Relaxed structures: NaLaZr2O6

Biaxial strain was applied to NaLaZr2O6 in the (001) plane. Positive strain is tensile. The atoms and the rest of the lattice relaxed, so that the only stress is the imposed one.

NaLaZr2O6 (I-42m), unstable to distortion according to a learned potential, relaxed in PBE (GPAW):
{"group": "I-42m", "cell": {"a": 5.726, "c": 8.368}, "sites": [["La", "2b", 0, 0, 0.5], ["Na", "2a", 0, 0, 0], ["O", "4c", 0, 0.5, 0], ["O", "8i", 0.1836, 0.1836, 0.7334], ["Zr", "4d", 0, 0.5, 0.25]]}

NaLaZr2O6 (I-42m), unstable to distortion according to a learned potential, relaxed in LDA (Quantum ESPRESSO):
{"group": "I-42m", "cell": {"a": 5.62, "c": 8.274}, "sites": [["La", "2b", 0, 0, 0.5], ["Na", "2a", 0, 0, 0], ["O", "4c", 0, 0.5, 0], ["O", "8i", 0.18, 0.18, 0.734], ["Zr", "4d", 0, 0.5, 0.25]]}

NaLaZr2O6 (I-42m), unstable to distortion according to a learned potential, relaxed in LAK (VASP):
{"group": "I-42m", "cell": {"a": 5.75, "c": 8.393}, "sites": [["La", "2b", 0, 0, 0.5], ["Na", "2a", 0, 0, 0], ["O", "4c", 0, 0.5, 0], ["O", "8i", 0.1827, 0.1827, 0.7349], ["Zr", "4d", 0, 0.5, 0.25]]}

NaLaZr2O6 (I-42m), -2% biaxial strain in the (001) plane, relaxed in PBE (GPAW):
{"group": "I-42m", "cell": {"a": 5.611, "c": 8.479}, "sites": [["La", "2b", 0, 0, 0.5], ["Na", "2a", 0, 0, 0], ["O", "4c", 0, 0.5, 0], ["O", "8i", 0.1792, 0.1792, 0.7331], ["Zr", "4d", 0, 0.5, 0.25]]}

NaLaZr2O6 (I-42m), -1% biaxial strain in the (001) plane, relaxed in PBE (GPAW):
{"group": "I-42m", "cell": {"a": 5.669, "c": 8.421}, "sites": [["La", "2b", 0, 0, 0.5], ["Na", "2a", 0, 0, 0], ["O", "4c", 0, 0.5, 0], ["O", "8i", 0.1814, 0.1814, 0.7333], ["Zr", "4d", 0, 0.5, 0.25]]}

NaLaZr2O6 (I-42m), +1% biaxial strain in the (001) plane, relaxed in PBE (GPAW):
{"group": "I-42m", "cell": {"a": 5.783, "c": 8.319}, "sites": [["La", "2b", 0, 0, 0.5], ["Na", "2a", 0, 0, 0], ["O", "4c", 0, 0.5, 0], ["O", "8i", 0.1856, 0.1856, 0.7333], ["Zr", "4d", 0, 0.5, 0.25]]}

NaLaZr2O6 (I-42m), +2% biaxial strain in the (001) plane, relaxed in PBE (GPAW):
{"group": "I-42m", "cell": {"a": 5.84, "c": 8.274}, "sites": [["La", "2b", 0, 0, 0.5], ["Na", "2a", 0, 0, 0], ["O", "4c", 0, 0.5, 0], ["O", "8i", 0.1874, 0.1874, 0.7331], ["Zr", "4d", 0, 0.5, 0.25]]}

NaLaZr2O6 (I-42m), +2% biaxial strain in the (001) plane, relaxed in LDA (Quantum ESPRESSO):
{"group": "I-42m", "cell": {"a": 5.733, "c": 8.185}, "sites": [["La", "2b", 0, 0, 0.5], ["Na", "2a", 0, 0, 0], ["O", "4c", 0, 0.5, 0], ["O", "8i", 0.1845, 0.1845, 0.7334], ["Zr", "4d", 0, 0.5, 0.25]]}

NaLaZr2O6 (I-42m), +2% biaxial strain in the (001) plane, relaxed in LAK (VASP):
{"group": "I-42m", "cell": {"a": 5.865, "c": 8.3}, "sites": [["La", "2b", 0, 0, 0.5], ["Na", "2a", 0, 0, 0], ["O", "4c", 0, 0.5, 0], ["O", "8i", 0.1865, 0.1865, 0.7345], ["Zr", "4d", 0, 0.5, 0.25]]}

NaLaZr2O6 (I-42m), +2% biaxial strain in the (001) plane, other dimensions held, relaxed in PBE (GPAW):
{"group": "I-42m", "cell": {"a": 5.84, "c": 8.368}, "sites": [["La", "2b", 0, 0, 0.5], ["Na", "2a", 0, 0, 0], ["O", "4c", 0, 0.5, 0], ["O", "8i", 0.1876, 0.1876, 0.7316], ["Zr", "4d", 0, 0.5, 0.25]]}
